Relaxed structures: KLaO2

In KLaO2, one La atom in 7 was replaced by Y, Nd or Hf. All runs used one cell of 28 atoms, in which the atoms and the lattice relaxed.

Y substituting for La in KLaO2 (R-3m), 1 in 7, relaxed in PBEsol (VASP):
{"group": "R-3", "cell": {"a": 9.666, "c": 18.532}, "sites": [["K", "3a", 0, 0, 0], ["K", "18f", 0.0467, 0.2346, 0.6657], ["La", "18f", 0.0504, 0.2415, 0.1663], ["O", "6c", 0, 0, 0.2303], ["O", "18f", 0.0452, 0.2263, 0.437], ["O", "18f", 0.0496, 0.2397, 0.8978], ["Y", "3b", 0, 0, 0.5]]}

Y substituting for La in KLaO2 (R-3m), 1 in 7, relaxed in revTPSS (VASP):
{"group": "R-3", "cell": {"a": 9.741, "c": 18.771}, "sites": [["K", "3a", 0, 0, 0], ["K", "18f", 0.0466, 0.2347, 0.6656], ["La", "18f", 0.0504, 0.2414, 0.1663], ["O", "6c", 0, 0, 0.2302], ["O", "18f", 0.0452, 0.2263, 0.4372], ["O", "18f", 0.0496, 0.2397, 0.8977], ["Y", "3b", 0, 0, 0.5]]}

Hf substituting for La in KLaO2 (R-3m), 1 in 7, relaxed in PBEsol (VASP):
{"group": "R-3", "cell": {"a": 9.571, "c": 18.537}, "sites": [["Hf", "3b", 0, 0, 0.5], ["K", "3a", 0, 0, 0], ["K", "18f", 0.0466, 0.2332, 0.665], ["La", "18f", 0.051, 0.2421, 0.1659], ["O", "6c", 0, 0, 0.2305], ["O", "18f", 0.0413, 0.2065, 0.4392], ["O", "18f", 0.0522, 0.241, 0.8988]]}

Hf substituting for La in KLaO2 (R-3m), 1 in 7, relaxed in revTPSS (VASP):
{"group": "R-3", "cell": {"a": 9.64, "c": 18.775}, "sites": [["Hf", "3a", 0, 0, 0], ["K", "3b", 0, 0, 0.5], ["K", "18f", 0.0464, 0.8133, 0.1649], ["La", "18f", 0.051, 0.8089, 0.6658], ["O", "6c", 0, 0, 0.2695], ["O", "18f", 0.0413, 0.8351, 0.9394], ["O", "18f", 0.0521, 0.8111, 0.399]]}
